Relaxed structures: CaPt2AlGe

Films of CaPt2AlGe with (100) faces were cut to different thicknesses. Each has the bulk's composition, and bare surfaces. Indices refer to the conventional cell of the ordered crystal (P4/nmm). The in-plane lattice was held at the bulk's, and all atoms relaxed.

The (100) surface of CaPt2AlGe (P4/nmm), 4.1 Å film, relaxed in r2SCAN:
10
Lattice="4.1761 0 0 0 10.6536 0 0 0 15.0467" pbc="T T F"
Ge 2.088 9.365 6.138
Ca 2.088 2.031 6.259
Pt 0 10.497 6.618
Al 0 5.875 6.869
Pt 2.088 7.093 7.215
Pt 0 3.56 7.832
Al 2.088 4.779 8.178
Pt 2.088 0.157 8.428
Ca 0 8.622 8.788
Ge 0 1.288 8.909

The (100) surface of CaPt2AlGe (P4/nmm), 4.1 Å film, relaxed in PBEsol:
10
Lattice="4.0938 0 0 0 10.8598 0 0 0 15.0467" pbc="T T F"
Ge 2.047 9.513 6.159
Ca 2.047 2.101 6.35
Pt 0 10.717 6.616
Al 0 5.934 6.818
Pt 2.047 7.213 7.154
Pt 0 3.647 7.892
Al 2.047 4.926 8.228
Pt 2.047 0.142 8.431
Ca 0 8.759 8.697
Ge 0 1.347 8.888

The (100) surface of CaPt2AlGe (P4/nmm), 6.1 Å film, relaxed in r2SCAN:
15
Lattice="4.1761 0 0 0 10.6536 0 0 0 17.0934" pbc="T T F"
Ge 2.088 9.404 6.165
Ca 2.088 2.333 6.495
Al 0 5.483 6.638
Pt 2.088 6.846 6.588
Pt 0 10.522 6.595
Ge 0 1.353 8.547
Pt 0 3.827 8.547
Al 2.088 5.326 8.547
Ca 0 8.174 8.547
Pt 2.088 10.647 8.547
Al 0 5.483 10.455
Pt 2.088 6.846 10.505
Pt 0 10.522 10.498
Ca 2.088 2.333 10.599
Ge 2.088 9.404 10.929

The (100) surface of CaPt2AlGe (P4/nmm), 6.1 Å film, relaxed in PBEsol:
15
Lattice="4.0938 0 0 0 10.8598 0 0 0 17.0934" pbc="T T F"
Ge 2.047 9.536 6.196
Ca 2.047 2.38 6.524
Al 0 5.596 6.638
Pt 2.047 6.999 6.63
Pt 0 10.735 6.604
Pt 2.047 0.006 8.547
Ge 0 1.403 8.547
Pt 0 3.895 8.547
Al 2.047 5.418 8.547
Ca 0 8.335 8.547
Al 0 5.596 10.456
Pt 2.047 6.999 10.463
Pt 0 10.735 10.489
Ca 2.047 2.38 10.569
Ge 2.047 9.536 10.898

The (100) surface of CaPt2AlGe (P4/nmm), 8.2 Å film, relaxed in r2SCAN:
20
Lattice="4.1761 0 0 0 10.6536 0 0 0 19.14" pbc="T T F"
Ge 2.088 9.44 6.154
Ca 2.088 2.386 6.526
Al 0 5.54 6.581
Pt 2.088 6.903 6.56
Pt 0 10.552 6.653
Pt 0 3.904 8.434
Ca 0 8.12 8.452
Pt 2.088 0.049 8.56
Ge 0 1.453 8.588
Al 2.088 5.354 8.554
Al 0 5.299 10.586
Ge 2.088 9.201 10.552
Pt 0 10.605 10.581
Ca 2.088 2.533 10.688
Pt 2.088 6.749 10.706
Pt 2.088 0.101 12.487
Pt 0 3.751 12.581
Al 2.088 5.114 12.559
Ca 0 8.267 12.615
Ge 0 1.214 12.986

The (100) surface of CaPt2AlGe (P4/nmm), 8.2 Å film, relaxed in PBEsol:
20
Lattice="4.0938 0 0 0 10.8598 0 0 0 19.14" pbc="T T F"
Ge 2.047 9.572 6.208
Ca 2.047 2.394 6.557
Al 0 5.64 6.599
Pt 2.047 7.047 6.601
Pt 0 10.743 6.695
Pt 0 3.963 8.434
Ca 0 8.275 8.46
Pt 2.047 0.046 8.581
Ge 0 1.502 8.597
Al 2.047 5.467 8.574
Ge 2.047 9.358 10.543
Al 0 5.393 10.566
Pt 0 10.814 10.56
Ca 2.047 2.585 10.68
Pt 2.047 6.897 10.706
Pt 2.047 0.116 12.445
Pt 0 3.813 12.539
Al 2.047 5.219 12.541
Ca 0 8.466 12.583
Ge 0 1.288 12.932
